Relaxed structures: Ca2PdIrIn

The Pd and Ir atoms of Ca2PdIrIn were arranged in different patterns on the sites that they share. All patterns used one cell of 20 atoms with 8 of these sites, and the atoms and the lattice relaxed.

Ca2PdIrIn (Pmmn), Pmmn order with 0% unlike pairs, relaxed in r2SCAN (VASP):
{"group": "Pmmn", "origin": 2, "cell": {"a": 4.354, "b": 5.876, "c": 17.665}, "sites": [["Ca", "2a", 0.25, 0.25, 0.0216], ["Ca", "2a", 0.25, 0.25, 0.221], ["Ca", "2a", 0.25, 0.25, 0.5274], ["Ca", "2a", 0.25, 0.25, 0.7311], ["In", "2b", 0.25, 0.75, 0.1237], ["In", "2b", 0.25, 0.75, 0.6259], ["Ir", "4e", 0.25, 0.5375, 0.8754], ["Pd", "4e", 0.25, 0.5152, 0.3745]]}

Ca2PdIrIn (Pmmn), Pmmn order with 0% unlike pairs, relaxed in PBEsol (GPAW):
{"group": "Pmmn", "origin": 2, "cell": {"a": 4.325, "b": 5.811, "c": 17.475}, "sites": [["Ca", "2a", 0.25, 0.25, 0.0216], ["Ca", "2a", 0.25, 0.25, 0.2215], ["Ca", "2a", 0.25, 0.25, 0.527], ["Ca", "2a", 0.25, 0.25, 0.7308], ["In", "2b", 0.25, 0.75, 0.1236], ["In", "2b", 0.25, 0.75, 0.6262], ["Ir", "4e", 0.25, 0.5359, 0.8753], ["Pd", "4e", 0.25, 0.5155, 0.3747]]}

Ca2PdIrIn (Pmmn), Pmmn order with 100% unlike pairs, relaxed in r2SCAN (VASP):
{"group": "Pmmn", "origin": 2, "cell": {"a": 4.359, "b": 8.735, "c": 5.9}, "sites": [["Ca", "4e", 0.25, 0.5497, 0.2379], ["In", "2b", 0.25, 0.75, 0.753], ["Ir", "2a", 0.25, 0.25, 0.981], ["Pd", "2a", 0.25, 0.25, 0.5269]]}

Ca2PdIrIn (Pmmn), Pmmn order with 100% unlike pairs, relaxed in PBEsol (GPAW):
{"group": "Pmmn", "origin": 2, "cell": {"a": 4.334, "b": 8.649, "c": 5.828}, "sites": [["Ca", "4e", 0.25, 0.5494, 0.2384], ["In", "2b", 0.25, 0.75, 0.7527], ["Ir", "2a", 0.25, 0.25, 0.9803], ["Pd", "2a", 0.25, 0.25, 0.5255]]}

Ca2PdIrIn (Pnma), relaxed in PBEsol (GPAW):
{"group": "Pnma", "cell": {"a": 17.288, "b": 4.334, "c": 5.827}, "sites": [["Ca", "4c", 0.0246, 0.25, 0.2377], ["Ca", "4c", 0.2255, 0.25, 0.2435], ["In", "4c", 0.1249, 0.25, 0.753], ["Ir", "4c", 0.1259, 0.75, 0.0187], ["Pd", "4c", 0.1242, 0.75, 0.4732]]}

Ca2PdIrIn (Pmmm), relaxed in r2SCAN (VASP):
{"group": "Pmmm", "cell": {"a": 4.36, "b": 5.879, "c": 8.812}, "sites": [["Ca", "2q", 0, 0, 0.1965], ["Ca", "2t", 0.5, 0.5, 0.2925], ["In", "1d", 0.5, 0, 0.5], ["In", "1e", 0, 0.5, 0], ["Ir", "2o", 0.5, 0.212, 0], ["Pd", "2n", 0, 0.2655, 0.5]]}

Ca2PdIrIn (Pmmm), relaxed in PBEsol (GPAW):
{"group": "Pmmm", "cell": {"a": 4.332, "b": 5.813, "c": 8.719}, "sites": [["Ca", "2q", 0, 0, 0.197], ["Ca", "2t", 0.5, 0.5, 0.2926], ["In", "1d", 0.5, 0, 0.5], ["In", "1e", 0, 0.5, 0], ["Ir", "2o", 0.5, 0.2139, 0], ["Pd", "2n", 0, 0.2658, 0.5]]}
